Relaxed structures: TaReS2Te2

Films of TaReS2Te2 with (110) faces were cut to different thicknesses. Each has the bulk's composition, and bare surfaces. Indices refer to the conventional cell of the ordered crystal (Imm2). On the cubic axes of the simpler crystal in which Ta and Re aren't told apart, (110) is of the type {100}. The in-plane lattice was held at the bulk's, and all atoms relaxed.

The (110) surface of TaReS2Te2 (Imm2), 5.1 Å film, relaxed in PBEsol (VASP):
12
Lattice="7.2222 -0.0111 0 -0.0275 7.2222 0 0 0 15.7476" pbc="T T F"
Te 4.916 -0.001 5.626
S 5.609 3.631 6.466
Te 1.899 0.078 6.693
S 1.902 3.465 6.665
Re 3.796 2.075 6.854
Ta 3.659 4.993 6.966
Ta 5.405 3.251 8.781
Re 2.486 3.382 8.893
Te 0.494 1.481 9.055
S 3.88 1.491 9.082
S 4.038 5.198 9.282
Te 0.408 4.498 10.122

The (110) surface of TaReS2Te2 (Imm2), 10.2 Å film, relaxed in PBEsol (VASP):
24
Lattice="7.2222 -0.0111 0 -0.0275 7.2222 0 0 0 20.8541" pbc="T T F"
Te 2.348 7.125 6.109
Te 5.409 7.126 6.203
S 2.006 3.346 6.587
S 5.681 3.453 6.607
Re 3.865 1.974 7.017
Ta 3.799 4.855 6.97
Re 2.445 3.274 8.922
Te 0.379 1.434 9.004
Ta 5.33 3.115 9.034
S 3.767 1.324 9.224
Te 0.32 5.019 9.221
S 3.923 5.109 9.258
Te 2.023 3.32 11.633
S 5.543 6.748 11.63
S 2.105 6.923 11.596
Ta 0.136 1.103 11.82
Te 5.66 3.36 11.85
Re 0.273 5.441 11.933
Re 6.192 6.847 13.837
Ta 1.851 6.798 13.884
S 0.472 1.455 14.247
S 0.346 5.002 14.267
Te 4.146 1.191 14.651
Te 4.124 5.353 14.745

The (110) surface of TaReS2Te2 (Imm2), 15.3 Å film, relaxed in PBEsol (VASP):
36
Lattice="7.2222 -0.0111 0 -0.0275 7.2222 0 0 0 25.9605" pbc="T T F"
Te 4.958 0.041 5.679
S 5.629 3.629 6.45
Te 2.03 0.062 6.594
S 1.938 3.473 6.627
Ta 3.716 4.989 6.931
Re 3.82 2.12 6.955
Ta 5.304 3.256 8.865
Re 2.421 3.357 8.947
Te 0.393 1.506 9.004
S 3.812 1.439 9.166
S 3.902 5.2 9.226
Te 0.324 5.086 9.259
Te 2.092 3.29 11.649
Te 5.789 3.274 11.685
S 5.627 6.722 11.675
S 2.195 6.863 11.719
Ta 0.254 1 11.884
Re 0.329 5.398 11.995
Re 6.209 6.726 13.966
Ta 1.811 6.641 14.077
S 0.475 1.384 14.242
Te 4.124 1.262 14.312
S 0.327 4.816 14.286
Te 4.101 4.959 14.275
S 6.03 3.076 16.735
Te 5.897 6.72 16.702
S 2.27 2.978 16.794
Re 4.191 1.592 17.013
Te 2.317 6.781 16.957
Ta 4.084 4.473 17.096
Ta 5.82 2.89 19.029
Re 2.951 2.987 19.006
S 4.308 1.109 19.333
Te 0.897 1.192 19.367
S 4.456 4.8 19.511
Te 0.869 4.121 20.282
